YPtPO (P4/nmm)

YPtPO was modelled from LaPtAsO (P4/nmm) by replacing As by P, then replacing La by Y.

How was it computed?
Structure relaxed by PBEsol in the program VASP. Relaxed separately: the machine-learned potential SevenNet-0 and r2SCAN (VASP).

Computing times, on virtual CPUs of a shared Intel Xeon server
Method | k-points | One run
PBEsol (VASP) | 8×8×4 | 2 min on 2 CPUs
r2SCAN (VASP) | 8×8×4 | 66 s on 6 CPUs
mBEEF (VASP) | 8×8×4 | 4.1 min on 1 CPU
SevenNet-0 | n/a | under 1 s on 1 CPU
One run is the wall time to compute the 8-atom cell from scratch, at fixed geometry with those k-points, plus any analysis of its bands, orbitals and charges, which differs between methods.

A machine-learned potential finds that this structure, once disturbed, distorts and gains at least 53 meV per atom. The formation energy's elemental references include orthorhombic P. Optical values are for the mean permittivity over polarisations, from direct transitions, broadened by 0.1 eV or more, and lack excitons, local fields and phonons. They have a k-mesh of their own (14×14×8), which can leave them a few per cent off. Free electrons have Gaussian fillings of 0.2 eV here, and an assumed damping of 0.1 eV. In tests on transparent crystals, the index at 589 nm was typically 11% too high in PBEsol and 6% too high in r2SCAN. In tests on known metals, the reflectance of orange or red light was typically 5 points off, but up to 30 in coloured ones such as copper and gold. In tests on known crystals, the index and extinction at 193 nm were typically 0.1 off, and at times 0.6. The density of states is a broadened average over interpolated bands, and can be 20% or more from the value at the Fermi level itself.

Where are the atoms?
The crystal is tetragonal (P4/nmm). Its primitive cell in fractional coordinates:
a, b, c = 4.061, 4.061, 7.612 Å; α, β, γ = 90°, 90°, 90°
O 0 0 0.5
O 0.5 0.5 0.5
P 0.5 0 0.8338
P 0 0.5 0.1662
Y 0.5 0 0.3691
Y 0 0.5 0.6309
Pt 0 0 0
Pt 0.5 0.5 0

What is known of its stability?
At 0 K, local-orbital PBEsol in the program SIESTA finds no imaginary vibration at the zone centre, though SevenNet-0 finds it unstable, with imaginary vibration in a supercell of 32 atoms (down to 59i cm⁻¹).

What does the calculation predict?
Property | PBEsol | SevenNet-0 | r2SCAN
Formation energy (eV/atom) | −1.938 | −1.849 | −2.058
Volume per atom (Å³) | 15.69 | 17.02 | 16.17
Reflectance at 589 nm (%) | 23.3 | n/a | 15.0
Refractive index at 589 nm | 2.85 | n/a | 2.25
Extinction coefficient at 193 nm | 1.48 | n/a | 1.10
Density of states at E_F (states/eV per atom) | 0.37 | n/a | 0.33

It has no band gap in PBEsol, and the states at the Fermi level are mainly Pt d and P p.